Relaxed structures: Ge9Si7

In Ge9Si7, every Ge atom was replaced by C or Sn. Each began in the structure of Ge9Si7, and the atoms and the lattice relaxed within its symmetry.

C9Si7 (Pm), relaxed in PBEsol (VASP):
{"group": "Pm", "cell": {"a": 4.948, "b": 2.735, "c": 11.926, "beta": 98.25}, "sites": [["C", "1a", 0.1017, 0, 0.5557], ["C", "1a", 0.2948, 0, 0.2113], ["C", "1a", 0.3398, 0, 0.3447], ["C", "1b", 0.2689, 0.5, 0.5861], ["C", "1b", 0.4236, 0.5, 0.1664], ["C", "1b", 0.4982, 0.5, 0.3945], ["C", "1b", 0.534, 0.5, 0.5279], ["C", "1b", 0.7268, 0.5, 0.2155], ["C", "1b", 0.7709, 0.5, 0.3454], ["Si", "1a", 0.0056, 0, 0.4006], ["Si", "1a", 0.7168, 0, 0.7852], ["Si", "1a", 0.7485, 0, 0.5959], ["Si", "1a", 0.9142, 0, 0.1511], ["Si", "1a", 0.962, 0, 0.9643], ["Si", "1b", 0.3039, 0.5, 0.7623], ["Si", "1b", 0.3903, 0.5, 0.9931]]}
